Relaxed structures: InAlAs2

In InAlAs2, every As atom was replaced by N, P or Sb. Each began in the structure of InAlAs2, and the atoms and the lattice relaxed within its symmetry.

InAlN2 (P3m1), relaxed in HSE06 (VASP):
{"group": "P3m1", "cell": {"a": 3.307, "c": 5.431}, "sites": [["Al", "1a", 0, 0, 0.0029], ["In", "1b", "1/3", "2/3", 0.5013], ["N", "1a", 0, 0, 0.3452], ["N", "1b", "1/3", "2/3", 0.9016]]}

InAlN2 (P3m1), relaxed in SCAN (VASP):
{"group": "P3m1", "cell": {"a": 3.305, "c": 5.444}, "sites": [["Al", "1a", 0, 0, 0.0021], ["In", "1b", "1/3", "2/3", 0.5025], ["N", "1a", 0, 0, 0.3436], ["N", "1b", "1/3", "2/3", 0.9028]]}

InAlP2 (P3m1), relaxed in HSE06 (VASP):
{"group": "P3m1", "cell": {"a": 4.006, "c": 6.597}, "sites": [["Al", "1a", 0, 0, 0.9997], ["In", "1b", "1/3", "2/3", 0.5029], ["P", "1a", 0, 0, 0.3582], ["P", "1b", "1/3", "2/3", 0.8902]]}

InAlSb2 (P3m1), relaxed in HSE06 (VASP):
{"group": "P3m1", "cell": {"a": 4.478, "c": 7.382}, "sites": [["Al", "1a", 0, 0, 0.9995], ["In", "1b", "1/3", "2/3", 0.5029], ["Sb", "1a", 0, 0, 0.3619], ["Sb", "1b", "1/3", "2/3", 0.8867]]}

InAlP2 (P3m1), held on the lattice of InAlAs2, relaxed in HSE06 (VASP):
{"group": "P3m1", "cell": {"a": 4.151, "c": 6.838}, "sites": [["Al", "1a", 0, 0, 0.0017], ["In", "1b", "1/3", "2/3", 0.5005], ["P", "1a", 0, 0, 0.3594], ["P", "1b", "1/3", "2/3", 0.8894]]}

InAlP2 (P3m1), held on the lattice of InAlAs2, relaxed in SCAN (VASP):
{"group": "P3m1", "cell": {"a": 4.141, "c": 6.834}, "sites": [["Al", "1a", 0, 0, 0.0014], ["In", "1b", "1/3", "2/3", 0.5015], ["P", "1a", 0, 0, 0.359], ["P", "1b", "1/3", "2/3", 0.8891]]}
